Relaxed structures: Hf2Ir3Ni3

Superlattices of Hf2Ir3Ni3 and Zr2Ir3Ni3 were built with (001) interfaces. Each has n planes of Hf and then n of Zr, and n was varied. Each stands free: its atoms and lattice relaxed, so the two kinds of layer share one in-plane lattice. The two pure crystals are given unstrained, in the same structure.

HfZrIr3Ni3 (Pmm2), 1 + 1 superlattice, relaxed in PBEsol (VASP):
{"group": "Pmm2", "cell": {"a": 3.828, "b": 3.852, "c": 7.582}, "sites": [["Hf", "1a", 0, 0, 0.7545], ["Ir", "1b", 0, 0.5, 0.5018], ["Ir", "1b", 0, 0.5, 0.9982], ["Ir", "1c", 0.5, 0, 0.5017], ["Ni", "1c", 0.5, 0, 0.9979], ["Ni", "1d", 0.5, 0.5, 0.2491], ["Ni", "1d", 0.5, 0.5, 0.7516], ["Zr", "1a", 0, 0, 0.2453]]}

HfZrIr3Ni3 (Pmmm), 2 + 2 superlattice, relaxed in PBEsol (VASP):
{"group": "Pmmm", "cell": {"a": 3.83, "b": 3.862, "c": 15.121}, "sites": [["Hf", "2q", 0, 0, 0.3736], ["Ir", "1b", 0.5, 0, 0], ["Ir", "1d", 0.5, 0, 0.5], ["Ir", "1e", 0, 0.5, 0], ["Ir", "1g", 0, 0.5, 0.5], ["Ir", "2r", 0, 0.5, 0.2515], ["Ni", "2s", 0.5, 0, 0.2518], ["Ni", "2t", 0.5, 0.5, 0.1262], ["Ni", "2t", 0.5, 0.5, 0.3748], ["Zr", "2q", 0, 0, 0.1278]]}

Zr2Ir3Ni3 (Pmmm), relaxed in PBEsol (VASP):
{"group": "Pmmm", "cell": {"a": 3.833, "b": 3.86, "c": 7.609}, "sites": [["Ir", "1d", 0.5, 0, 0.5], ["Ir", "1e", 0, 0.5, 0], ["Ir", "1g", 0, 0.5, 0.5], ["Ni", "1b", 0.5, 0, 0], ["Ni", "2t", 0.5, 0.5, 0.249], ["Zr", "2q", 0, 0, 0.2453]]}
